Relaxed structures: HgZn3S2Te2

In HgZn3S2Te2, every Zn atom was replaced by Mg or Cd. Each began in the structure of HgZn3S2Te2, and the atoms and the lattice relaxed within its symmetry.

HgZn3S2Te2 (P3m1), relaxed in r2SCAN (VASP):
{"group": "P3m1", "cell": {"a": 4.125, "c": 13.834}, "sites": [["Hg", "1b", "1/3", "2/3", 0.02], ["S", "1b", "1/3", "2/3", 0.2022], ["S", "1b", "1/3", "2/3", 0.6817], ["Te", "1c", "2/3", "1/3", 0.4391], ["Te", "1c", "2/3", "1/3", 0.9185], ["Zn", "1b", "1/3", "2/3", 0.5134], ["Zn", "1c", "2/3", "1/3", 0.2476], ["Zn", "1c", "2/3", "1/3", 0.7276]]}

HgZn3S2Te2 (P3m1), relaxed in WC (SIESTA):
{"group": "P3m1", "cell": {"a": 4.091, "c": 13.641}, "sites": [["Hg", "1b", "1/3", "2/3", 0.0192], ["S", "1b", "1/3", "2/3", 0.2016], ["S", "1b", "1/3", "2/3", 0.6838], ["Te", "1c", "2/3", "1/3", 0.439], ["Te", "1c", "2/3", "1/3", 0.9193], ["Zn", "1b", "1/3", "2/3", 0.5149], ["Zn", "1c", "2/3", "1/3", 0.2459], ["Zn", "1c", "2/3", "1/3", 0.7264]]}

HgMg3S2Te2 (P3m1), relaxed in r2SCAN (VASP):
{"group": "P3m1", "cell": {"a": 4.312, "c": 14.085}, "sites": [["Hg", "1b", "1/3", "2/3", 0.0161], ["Mg", "1b", "1/3", "2/3", 0.515], ["Mg", "1c", "2/3", "1/3", 0.2371], ["Mg", "1c", "2/3", "1/3", 0.7288], ["S", "1b", "1/3", "2/3", 0.1984], ["S", "1b", "1/3", "2/3", 0.6885], ["Te", "1c", "2/3", "1/3", 0.4371], ["Te", "1c", "2/3", "1/3", 0.9289]]}

HgMg3S2Te2 (P3m1), relaxed in WC (SIESTA):
{"group": "P3m1", "cell": {"a": 4.332, "c": 13.895}, "sites": [["Hg", "1b", "1/3", "2/3", 0.0132], ["Mg", "1b", "1/3", "2/3", 0.5155], ["Mg", "1c", "2/3", "1/3", 0.2347], ["Mg", "1c", "2/3", "1/3", 0.7291], ["S", "1b", "1/3", "2/3", 0.1961], ["S", "1b", "1/3", "2/3", 0.6923], ["Te", "1c", "2/3", "1/3", 0.4374], ["Te", "1c", "2/3", "1/3", 0.9316]]}

HgCd3S2Te2 (P3m1), relaxed in r2SCAN (VASP):
{"group": "P3m1", "cell": {"a": 4.401, "c": 14.433}, "sites": [["Cd", "1b", "1/3", "2/3", 0.5131], ["Cd", "1c", "2/3", "1/3", 0.2376], ["Cd", "1c", "2/3", "1/3", 0.7366], ["Hg", "1b", "1/3", "2/3", 0.0133], ["S", "1b", "1/3", "2/3", 0.1911], ["S", "1b", "1/3", "2/3", 0.6896], ["Te", "1c", "2/3", "1/3", 0.4348], ["Te", "1c", "2/3", "1/3", 0.9339]]}

HgCd3S2Te2 (P3m1), relaxed in WC (SIESTA):
{"group": "P3m1", "cell": {"a": 4.336, "c": 14.269}, "sites": [["Cd", "1b", "1/3", "2/3", 0.515], ["Cd", "1c", "2/3", "1/3", 0.238], ["Cd", "1c", "2/3", "1/3", 0.7358], ["Hg", "1b", "1/3", "2/3", 0.0128], ["S", "1b", "1/3", "2/3", 0.1898], ["S", "1b", "1/3", "2/3", 0.6906], ["Te", "1c", "2/3", "1/3", 0.4348], ["Te", "1c", "2/3", "1/3", 0.9334]]}

HgCd3S2Te2 (P3m1), held on the lattice of HgZn3S2Te2, relaxed in r2SCAN (VASP):
{"group": "P3m1", "cell": {"a": 4.125, "c": 13.835}, "sites": [["Cd", "1b", "1/3", "2/3", 0.5161], ["Cd", "1c", "2/3", "1/3", 0.2368], ["Cd", "1c", "2/3", "1/3", 0.7354], ["Hg", "1b", "1/3", "2/3", 0.0175], ["S", "1b", "1/3", "2/3", 0.1928], ["S", "1b", "1/3", "2/3", 0.6908], ["Te", "1c", "2/3", "1/3", 0.431], ["Te", "1c", "2/3", "1/3", 0.9296]]}

HgCd3S2Te2 (P3m1), held on the lattice of HgZn3S2Te2, relaxed in WC (SIESTA):
{"group": "P3m1", "cell": {"a": 4.092, "c": 13.638}, "sites": [["Cd", "1b", "1/3", "2/3", 0.5178], ["Cd", "1c", "2/3", "1/3", 0.2365], ["Cd", "1c", "2/3", "1/3", 0.7329], ["Hg", "1b", "1/3", "2/3", 0.0167], ["S", "1b", "1/3", "2/3", 0.193], ["S", "1b", "1/3", "2/3", 0.6929], ["Te", "1c", "2/3", "1/3", 0.4316], ["Te", "1c", "2/3", "1/3", 0.9286]]}
